Relaxed structures: HfTiSi2

Films of HfTiSi2 were cut with (010) or (110) faces. Each has the bulk's composition, and bare surfaces. Indices refer to the conventional cell of the ordered crystal (Pmc21). The in-plane lattice was held at the bulk's, and all atoms relaxed.

The (110) surface of HfTiSi2 (Pmc21), 9.0 Å film, relaxed in PBE:
24
Lattice="6.7487 0 0 0 6.3482 0 0 0 21.3099" pbc="T T F"
Hf 2.155 0.429 6.766
Ti 1.228 3.619 6.893
Si 6.462 1.617 7.217
Si 3.741 4.781 7.156
Si 0.061 5.701 7.813
Si 3.236 2.509 7.862
Ti 4.546 0.454 8.787
Hf 5.574 3.599 8.795
Ti 1.221 1.493 9.531
Hf 2.165 4.688 9.477
Si 3.644 2.593 10.3
Si 6.46 5.821 10.308
Si 3.086 0.342 11.002
Si 0.27 3.57 11.01
Hf 5.539 1.475 11.833
Ti 4.595 4.67 11.779
Hf 2.2 2.564 12.515
Ti 1.172 5.709 12.523
Si 6.61 3.654 13.448
Si 3.435 0.462 13.497
Si 3.088 4.546 14.093
Si 0.366 1.382 14.154
Ti 4.603 2.544 14.417
Hf 5.529 5.734 14.544
